Relaxed structures: Pd4Ag5

In Pd4Ag5, one Pd atom in 16 (next to 8 Ag and 4 Pd) was replaced by Cu, In or Pt. All runs used one cell of 36 atoms, in which the atoms and the lattice relaxed.

Cu substituting for Pd (next to 8 Ag and 4 Pd) in Pd4Ag5 (C2/m), 1 in 16, relaxed in r2SCAN:
36
Lattice="0 -8.0512 0 8.874 0 0.0107 -2.5402 -4.0256 8.0806" pbc="T T T"
Ag 4.432 -6.041 0.014
Ag 4.432 -2.01 0.014
Pd 7.112 -6.039 0.905
Pd 2.67 -4.026 0.906
Pd 7.112 -2.012 0.905
Pd 2.659 -8.051 0.954
Ag 5.375 -8.051 1.812
Ag 0.939 -6.048 1.807
Ag 5.366 -4.026 1.813
Ag 0.939 -2.004 1.807
Ag -0.812 -8.051 2.705
Ag 3.578 -6.05 2.731
Ag -0.835 -4.026 2.708
Ag 3.578 -2.001 2.731
Cu 1.831 -8.051 3.602
Pd 6.265 -6.045 3.594
Pd 1.821 -4.026 3.599
Pd 6.265 -2.006 3.594
Pd 0.104 -10.027 4.476
Pd 4.457 -8.051 4.485
Pd 0.104 -6.075 4.476
Pd 4.504 -4.026 4.497
Ag 2.731 -10.059 5.377
Ag 7.166 -8.051 5.371
Ag 2.731 -6.044 5.377
Ag 7.187 -4.026 5.365
Ag 5.4 -10.063 6.281
Ag 0.97 -8.051 6.271
Ag 5.4 -6.04 6.281
Ag 0.957 -4.026 6.292
Pd -0.774 -10.063 7.18
Pd 3.658 -8.051 7.189
Pd -0.774 -6.039 7.18
Pd 3.659 -4.026 7.187
Ag -2.539 -8.051 8.078
Ag -2.537 -4.026 8.068

Cu substituting for Pd (next to 8 Ag and 4 Pd) in Pd4Ag5 (C2/m), 1 in 16, relaxed in PBEsol:
36
Lattice="0 -7.9649 0 8.8018 0 -0.0111 -2.5393 -3.9824 7.9909" pbc="T T T"
Ag 4.397 -5.975 0.001
Ag 0.001 -3.982 -0.001
Ag 4.397 -1.99 0.001
Pd 2.635 -7.965 0.926
Pd 7.05 -5.975 0.878
Pd 2.644 -3.982 0.889
Pd 7.05 -1.99 0.878
Ag 5.324 -7.965 1.775
Ag 0.925 -5.985 1.785
Ag 5.315 -3.982 1.777
Ag 0.925 -1.98 1.785
Ag -0.814 -7.965 2.678
Ag 3.543 -5.987 2.686
Ag -0.837 -3.982 2.677
Ag 3.543 -1.978 2.686
Pd 6.205 -5.979 3.535
Pd 6.205 -1.986 3.535
Cu 1.806 -7.965 3.553
Pd 1.799 -3.982 3.55
Pd 0.085 -9.929 4.427
Pd 4.421 -7.965 4.425
Pd 0.085 -6.001 4.427
Pd 4.455 -3.982 4.433
Ag 2.696 -9.948 5.304
Ag 7.098 -7.965 5.293
Ag 2.696 -5.982 5.304
Ag 7.113 -3.982 5.289
Ag 5.344 -9.955 6.195
Ag 0.949 -7.965 6.194
Ag 5.344 -5.975 6.195
Ag 0.939 -3.982 6.215
Pd -0.783 -9.955 7.099
Pd 3.614 -7.965 7.093
Pd -0.783 -5.975 7.099
Pd 3.615 -3.982 7.091
Ag -2.537 -3.982 7.982

In substituting for Pd (next to 8 Ag and 4 Pd) in Pd4Ag5 (C2/m), 1 in 16, relaxed in r2SCAN:
36
Lattice="0 -8.0936 0 8.9222 0 -0.0043 -2.5677 -4.0468 8.1081" pbc="T T T"
Ag 4.451 -6.08 0.014
Ag 4.451 -2.013 0.014
Pd 7.134 -6.064 0.883
Pd 2.679 -4.047 0.9
Pd 7.134 -2.029 0.883
Pd 2.658 -8.094 0.961
Ag 5.372 -8.094 1.81
Ag 0.913 -6.032 1.767
Ag 5.413 -4.047 1.792
Ag 0.913 -2.062 1.767
Ag 8.033 -8.094 2.669
Ag 3.627 -6.011 2.725
Ag -0.852 -4.047 2.715
Ag 3.627 -2.083 2.725
In 1.84 -8.094 3.615
Pd 6.302 -6.07 3.594
Pd 1.817 -4.047 3.617
Pd 6.302 -2.024 3.594
Pd 0.097 -10.077 4.49
Pd 4.478 -8.094 4.486
Pd 0.097 -6.111 4.49
Pd 4.551 -4.047 4.515
Ag 2.764 -10.172 5.434
Ag 7.207 -8.094 5.368
Ag 2.764 -6.016 5.434
Ag -1.698 -4.047 5.374
Ag 5.435 -10.115 6.288
Ag 5.435 -6.073 6.288
Ag 0.942 -4.047 6.322
Ag 0.956 -8.094 6.358
Pd -0.791 -10.121 7.199
Pd 3.664 -8.094 7.191
Pd -0.791 -6.066 7.199
Pd 3.681 -4.047 7.228
Ag 6.343 -8.094 8.074
Ag 6.358 -4.047 8.085

In substituting for Pd (next to 8 Ag and 4 Pd) in Pd4Ag5 (C2/m), 1 in 16, relaxed in PBEsol:
36
Lattice="0 -8.0069 0 8.8381 0 -0.0149 -2.5532 -4.0034 8.0208" pbc="T T T"
Ag 4.411 -6.013 0.006
Ag 4.411 -1.994 0.006
Pd 2.636 -8.007 0.929
Pd 7.064 -6 0.866
Pd 2.65 -4.003 0.886
Pd 7.064 -2.007 0.866
Ag 0.901 -5.971 1.75
Ag 0.901 -2.036 1.75
Ag 5.318 -8.007 1.781
Ag 5.353 -4.003 1.765
Ag 7.956 -8.007 2.636
Ag 3.587 -5.954 2.686
Ag -0.849 -4.003 2.684
Ag 3.587 -2.052 2.686
Pd 6.236 -6.003 3.546
Pd 6.236 -2.004 3.546
In 1.817 -8.007 3.571
Pd 1.798 -4.003 3.57
Pd 0.08 -9.984 4.446
Pd 4.449 -8.007 4.437
Pd 0.08 -6.029 4.446
Pd 4.498 -4.003 4.458
Ag 7.136 -8.007 5.303
Ag -1.693 -4.003 5.322
Ag 2.73 -10.056 5.365
Ag 2.73 -5.958 5.365
Ag 5.378 -10.008 6.214
Ag 5.378 -6.006 6.214
Ag 0.933 -4.003 6.249
Ag 0.943 -8.007 6.28
Pd -0.791 -10.011 7.122
Pd 3.624 -8.007 7.106
Pd -0.791 -6.002 7.122
Pd 3.64 -4.003 7.14
Ag 6.274 -8.007 7.979
Ag 6.287 -4.003 7.992

Pt substituting for Pd (next to 8 Ag and 4 Pd) in Pd4Ag5 (C2/m), 1 in 16, relaxed in r2SCAN:
36
Lattice="0 -8.0609 0 8.9063 0 -0.004 -2.5628 -4.0304 8.0896" pbc="T T T"
Ag 4.451 -6.049 0.001
Ag 0.002 -4.03 0.001
Ag 4.451 -2.012 0.001
Pd 2.675 -8.061 0.917
Pd 7.133 -6.046 0.896
Pd 2.684 -4.03 0.894
Pd 7.133 -2.015 0.896
Ag 5.392 -8.061 1.799
Ag 0.933 -6.043 1.797
Ag 5.387 -4.03 1.801
Ag 0.933 -2.018 1.797
Ag -0.851 -8.061 2.707
Ag 3.606 -6.039 2.713
Ag -0.847 -4.03 2.715
Ag 3.606 -2.022 2.713
Pt 1.827 -8.061 3.594
Pd 6.281 -6.045 3.59
Pd 1.827 -4.03 3.593
Pd 6.281 -2.016 3.59
Pd 0.072 -10.06 4.492
Pd 4.499 -8.061 4.488
Pd 0.072 -6.062 4.492
Pd 4.525 -4.03 4.497
Ag 2.739 -10.08 5.379
Ag 7.18 -8.061 5.372
Ag 2.739 -6.042 5.379
Ag 7.201 -4.03 5.367
Ag 5.409 -10.075 6.283
Ag 0.956 -8.061 6.292
Ag 5.409 -6.047 6.283
Ag 0.952 -4.03 6.289
Pd -0.791 -10.078 7.185
Pd 3.665 -8.061 7.196
Pd -0.791 -6.044 7.185
Pd 3.66 -4.03 7.183
Ag 6.341 -4.03 8.076

Pt substituting for Pd (next to 8 Ag and 4 Pd) in Pd4Ag5 (C2/m), 1 in 16, relaxed in PBEsol:
36
Lattice="0 -7.9724 0 8.827 0 -0.0144 -2.5495 -3.9862 8.0047" pbc="T T T"
Ag 4.412 -5.982 -0.005
Ag 0.001 -3.986 0.001
Ag 4.412 -1.99 -0.005
Pd 2.649 -7.972 0.902
Pd 7.066 -5.979 0.878
Pd 2.656 -3.986 0.882
Pd 7.066 -1.994 0.878
Ag 5.338 -7.972 1.772
Ag 0.919 -5.976 1.776
Ag 5.334 -3.986 1.774
Ag 0.919 -1.996 1.776
Ag -0.848 -7.972 2.678
Ag 3.57 -5.973 2.677
Ag -0.844 -3.986 2.685
Ag 3.57 -2 2.677
Pd 6.221 -5.978 3.543
Pd 6.221 -1.994 3.543
Pt 1.806 -7.972 3.551
Pd 1.806 -3.986 3.551
Pd 0.064 -9.952 4.444
Pd 4.457 -7.972 4.435
Pd 0.064 -5.993 4.444
Pd 4.479 -3.986 4.443
Ag 2.71 -9.97 5.319
Ag 7.113 -7.972 5.307
Ag 2.71 -5.975 5.319
Ag 7.13 -3.986 5.302
Ag 5.357 -9.964 6.209
Ag 0.944 -7.972 6.224
Ag 5.357 -5.98 6.209
Ag 0.94 -3.986 6.22
Pd -0.79 -9.967 7.108
Pd 3.626 -7.972 7.111
Pd -0.79 -5.977 7.108
Pd 3.622 -3.986 7.102
Ag 6.275 -3.986 7.982
